Relaxed structures: Pt2Si

In Pt2Si, every Si atom was replaced by Ge or Sn. Each began in the structure of Pt2Si, and the atoms and the lattice relaxed within its symmetry.

Pt2Si (I4/mmm), relaxed in rev-vdW-DF2 (VASP):
{"group": "I4/mmm", "cell": {"a": 3.953, "c": 6.002}, "sites": [["Pt", "4d", 0, 0.5, 0.25], ["Si", "2a", 0, 0, 0]]}

Pt2Si (I4/mmm), relaxed in LAK (VASP):
{"group": "I4/mmm", "cell": {"a": 3.978, "c": 6.011}, "sites": [["Pt", "4d", 0, 0.5, 0.25], ["Si", "2a", 0, 0, 0]]}

Pt2Ge (I4/mmm), relaxed in rev-vdW-DF2 (VASP):
{"group": "I4/mmm", "cell": {"a": 3.98, "c": 6.411}, "sites": [["Ge", "2a", 0, 0, 0], ["Pt", "4d", 0, 0.5, 0.25]]}

Pt2Ge (I4/mmm), relaxed in LAK (VASP):
{"group": "I4/mmm", "cell": {"a": 4.023, "c": 6.392}, "sites": [["Ge", "2a", 0, 0, 0], ["Pt", "4d", 0, 0.5, 0.25]]}

Pt2Sn (I4/mmm), relaxed in rev-vdW-DF2 (VASP):
{"group": "I4/mmm", "cell": {"a": 3.954, "c": 7.464}, "sites": [["Pt", "4d", 0, 0.5, 0.25], ["Sn", "2a", 0, 0, 0]]}

Pt2Sn (I4/mmm), relaxed in LAK (VASP):
{"group": "I4/mmm", "cell": {"a": 4.044, "c": 7.408}, "sites": [["Pt", "4d", 0, 0.5, 0.25], ["Sn", "2a", 0, 0, 0]]}

Pt2Ge (I4/mmm), held on the lattice of Pt2Si, relaxed in r2SCAN (our DFT code):
{"group": "I4/mmm", "cell": {"a": 3.944, "c": 5.957}, "sites": [["Ge", "2a", 0, 0, 0], ["Pt", "4d", 0, 0.5, 0.25]]}

Pt2Ge (I4/mmm), held on the lattice of Pt2Si, relaxed in PBEsol (our DFT code):
{"group": "I4/mmm", "cell": {"a": 3.93, "c": 5.94}, "sites": [["Ge", "2a", 0, 0, 0], ["Pt", "4d", 0, 0.5, 0.25]]}

Pt2Ge (I4/mmm), held on the lattice of Pt2Si, relaxed in rev-vdW-DF2 (VASP):
{"group": "I4/mmm", "cell": {"a": 3.953, "c": 6.002}, "sites": [["Ge", "2a", 0, 0, 0], ["Pt", "4d", 0, 0.5, 0.25]]}

Pt2Ge (I4/mmm), held on the lattice of Pt2Si, relaxed in LAK (VASP):
{"group": "I4/mmm", "cell": {"a": 3.978, "c": 6.011}, "sites": [["Ge", "2a", 0, 0, 0], ["Pt", "4d", 0, 0.5, 0.25]]}
